Cs3CuF6 (P-1)

The starting structure is a calculated one from the Alexandria database (agm002362475).

The geometry is from HSE06 (our DFT code, 420 eV cutoff) under symmetry constraints. Single-point runs followed with PBEsol+U (VASP; U = 7 eV on Cu d) and local-orbital LDA+U (SIESTA; U = 4.5 eV on Cu 3d). Values from r2SCAN (our DFT code) follow a separate relaxation.

Computing times, on virtual CPUs of a shared AMD EPYC server
Method | k-points | One run
HSE06 (our DFT code) | 3×3×3 | 72 s on 2 CPUs
r2SCAN (our DFT code) | 5×5×5 | 2.8 min on 1 CPU
PBEsol+U (VASP) | 5×5×5 | not given
LDA+U (SIESTA) | 5×5×5 | not given
r2SCAN+D3(BJ)-ATM (our DFT code) | 5×5×5 | 76 s on 1 CPU
HISS (our DFT code) | 3×3×3 | 56 s on 2 CPUs
PBEsol+DMFT (w2dynamics) | 6×6×6 | not given
One run is the wall time to compute the 10-atom cell from scratch, at fixed geometry with those k-points, plus any analysis of its bands, orbitals and charges, which differs between methods. Semilocal runs correct the energies, forces and stresses of HSE06 (our DFT code) and HISS (our DFT code) for a coarse k-mesh, and a single run's time leaves them out. DMFT's k-points and times are for primitive cells, which can have fewer atoms, and one run covers its bands and all the iterations of its loop.

The HSE06 k-mesh is coarse, which can put its gap about 0.05 eV off. Bulk Cs3CuF6 was computed with parallel spins. At its relaxed geometry under PBEsol, the lower of two antiparallel starts ends within 15 meV per magnetic atom, so the true order is left open.

The crystal is triclinic (P-1). Its primitive cell in POSCAR format:
Cs3CuF6
1.0
6.5498 0.0028 -0.0072
3.1995 5.7302 0.0039
3.2335 1.8576 5.5678
F Cu Cs
6 1 3
Direct
0.2603 0.7128 0.3404
0.7397 0.2872 0.6596
0.2995 0.6416 0.7521
0.7005 0.3584 0.2479
0.3396 0.2616 0.666
0.6604 0.7384 0.334
0.5 0.5 0.5
0 0 0
0.2462 0.2524 0.2602
0.7538 0.7476 0.7398

Cu has 6 F at 1.90 Å.

At 0 K, HSE06 finds no imaginary vibration at the zone centre, though PBEsol in our DFT code finds almost no stiffness against one strain. The machine-learned potential SevenNet-l3i5 relaxes the crystal into a higher symmetry, or very nearly so.

Property | HSE06 | r2SCAN | PBEsol+U | LDA+U
Band gap (eV) | 4.04 | 2.04 | 2.16 | 1.57
Formation energy (eV/atom) | −2.388 | −2.554 | n/a | n/a
Spin moment per atom (μB) | 0.20 | 0.20 | 0.20 | 0.20
Volume per atom (Å³) | 20.90 | 20.43 | n/a | n/a
Highest TO phonon at Γ (cm⁻¹) | 491 | 492 | n/a | n/a

TASK in the program GPAW has no result, as it didn't converge within the allowed steps. Dynamical mean-field theory (PBEsol+DMFT in w2dynamics; U = 9.4 eV and J = 0.98 eV on Cu d; a static U of 12 eV on F p) describes the paramagnet at 600 K. Such results depend on U and J, and a gap is typically 0.6 eV off. The paramagnet is an insulator, whose states are 26% Cu d just below the gap and 90% just above. It has a gap of about 4.4 eV and unscreened d moments of up to 1.8 μB.